Relaxed structures: CaC2

In CaC2, every Ca atom was replaced by Mg, Sr or Ba. Each began in the structure of CaC2, and the atoms and the lattice relaxed within its symmetry.

CaC2 (C2/m), relaxed in HSE06 (VASP):
{"group": "C2/m", "cell": {"a": 7.215, "b": 3.838, "c": 7.383, "beta": 107.06}, "sites": [["C", "4i", 0.0492, 0.5, 0.9431], ["C", "4i", 0.0789, 0, 0.5638], ["Ca", "4i", 0.2047, 0, 0.2462]]}

MgC2 (C2/m), relaxed in HSE06 (VASP):
{"group": "C2/m", "cell": {"a": 6.579, "b": 3.431, "c": 6.654, "beta": 105.55}, "sites": [["C", "4i", 0.0584, 0.5, 0.9402], ["C", "4i", 0.0863, 0, 0.5676], ["Mg", "4i", 0.209, 0, 0.2452]]}

MgC2 (C2/m), relaxed in r2SCAN (VASP):
{"group": "C2/m", "cell": {"a": 6.557, "b": 3.429, "c": 6.674, "beta": 105.59}, "sites": [["C", "4i", 0.0574, 0.5, 0.939], ["C", "4i", 0.0868, 0, 0.5678], ["Mg", "4i", 0.2082, 0, 0.2458]]}

SrC2 (C2/m), relaxed in HSE06 (VASP):
{"group": "C2/m", "cell": {"a": 7.634, "b": 4.1, "c": 7.81, "beta": 107.7}, "sites": [["C", "4i", 0.0436, 0.5, 0.9439], ["C", "4i", 0.0754, 0, 0.5606], ["Sr", "4i", 0.207, 0, 0.2473]]}

BaC2 (C2/m), relaxed in HSE06 (VASP):
{"group": "C2/m", "cell": {"a": 8.067, "b": 4.394, "c": 8.297, "beta": 108.17}, "sites": [["Ba", "4i", 0.2115, 0, 0.2496], ["C", "4i", 0.0339, 0.5, 0.9415], ["C", "4i", 0.0725, 0, 0.5568]]}

BaC2 (C2/m), relaxed in PBEsol (VASP):
{"group": "C2/m", "cell": {"a": 7.913, "b": 4.338, "c": 8.259, "beta": 107.72}, "sites": [["Ba", "4i", 0.2101, 0, 0.2509], ["C", "4i", 0.0282, 0.5, 0.9362], ["C", "4i", 0.0738, 0, 0.5577]]}

BaC2 (C2/m), held on the lattice of CaC2, relaxed in HSE06 (VASP):
{"group": "C2/m", "cell": {"a": 7.208, "b": 3.838, "c": 7.387, "beta": 107.05}, "sites": [["Ba", "4i", 0.2274, 0, 0.2479], ["C", "4i", 0.0389, 0, 0.5863], ["C", "4i", 0.0875, 0.5, 0.0071]]}

BaC2 (C2/m), held on the lattice of CaC2, relaxed in PBEsol (VASP):
{"group": "C2/m", "cell": {"a": 7.078, "b": 3.781, "c": 7.357, "beta": 106.89}, "sites": [["Ba", "4i", 0.2354, 0, 0.2494], ["C", "4i", 0.0314, 0, 0.5883], ["C", "4i", 0.0912, 0.5, 0.0132]]}

BaC2 (C2/m), held on the lattice of CaC2, relaxed in r2SCAN (VASP):
{"group": "C2/m", "cell": {"a": 7.183, "b": 3.831, "c": 7.407, "beta": 107.05}, "sites": [["Ba", "4i", 0.2322, 0, 0.2489], ["C", "4i", 0.034, 0, 0.587], ["C", "4i", 0.0888, 0.5, 0.0101]]}
